Relaxed structures: TbPt2In

Films of TbPt2In with (10-10) faces were cut to different thicknesses. Each has the bulk's composition, and bare surfaces. The in-plane lattice was held at the bulk's, and all atoms relaxed.

TbPt2In (P63/mmc), spin-polarized, relaxed in PBEsol (our DFT code):
{"group": "P6_3/mmc", "cell": {"a": 4.535, "c": 8.861}, "sites": [["In", "2a", 0, 0, 0], ["Pt", "4f", "1/3", "2/3", 0.5901], ["Tb", "2c", "1/3", "2/3", 0.25]]}

TbPt2In (P63/mmc), spin-polarized, relaxed in r2SCAN (VASP):
{"group": "P6_3/mmc", "cell": {"a": 4.549, "c": 9.069}, "sites": [["In", "2a", 0, 0, 0], ["Pt", "4f", "1/3", "2/3", 0.5916], ["Tb", "2c", "1/3", "2/3", 0.25]]}

The (10-10) surface of TbPt2In (P63/mmc), 3.9 Å film, spin-polarized, relaxed in PBEsol (our DFT code):
8
Lattice="4.5347 0 0 0 8.8611 0 0 0 15.6179" pbc="T T F"
Tb 0 2.215 6.585
Pt 0 5.343 6.687
Pt 0 7.949 6.687
In 2.267 0 7.809
In 2.267 4.431 7.809
Pt 0 0.913 8.931
Pt 0 3.518 8.931
Tb 0 6.646 9.033
